Ti5NbAl2C4 (P3m1)

The starting structure is that of Ti3AlC2 (P6_3/mmc), with 1/6 of the Ti replaced by Nb in one ordered arrangement.

The geometry is from PBEsol (VASP, 520 eV cutoff) under symmetry constraints. Values from the machine-learned potential PET-OMAD-S follow a separate relaxation.

Computing times, on virtual CPUs of a shared Intel Xeon server
Method | k-points | One run
PBEsol (VASP) | 12×12×2 | 4.8 min on 1 CPU
r2SCAN (VASP) | 12×12×2 | 3.7 min on 8 CPUs
PET-OMAD-S | n/a | under 1 s on 1 CPU
One run is the wall time to compute the 12-atom cell from scratch, at fixed geometry with those k-points, plus any analysis of its bands, orbitals and charges, which differs between methods.

The formation energy's elemental references include diamond-cubic C. The density of states is a broadened average over interpolated bands, and can be 20% or more from the value at the Fermi level itself.

The crystal is trigonal (P3m1). Its primitive cell in extended XYZ format, in Å:
12
Lattice="3.0642 0 0 -1.5321 2.6537 0 0 0 18.5187" pbc="T T T"
C 0 1.769 7.967
C 1.532 0.885 17.305
C 0 1.769 1.319
C 1.532 0.885 10.521
Al 0 0 13.847
Al 0 0 4.637
Ti 1.532 0.885 6.904
Ti 0 1.769 11.59
Ti 1.532 0.885 2.374
Ti 0 0 9.247
Ti 0 0 0.025
Nb 0 1.769 16.118

At 0 K, PET-OMAD-S finds no imaginary vibration in a supercell of 48 atoms.

Property | Method and value
Formation energy (eV/atom) | PBEsol gives −0.814, PET-OMAD-S gives −0.814
Volume per atom (Å³) | PBEsol gives 12.55, PET-OMAD-S gives 12.54
Bulk modulus (GPa) | PET-OMAD-S gives 155
Density of states within 0.4 eV of E_F (states/eV per atom) | PBEsol gives 0.33

It has no band gap in PBEsol, and the states at the Fermi level are mainly Ti d.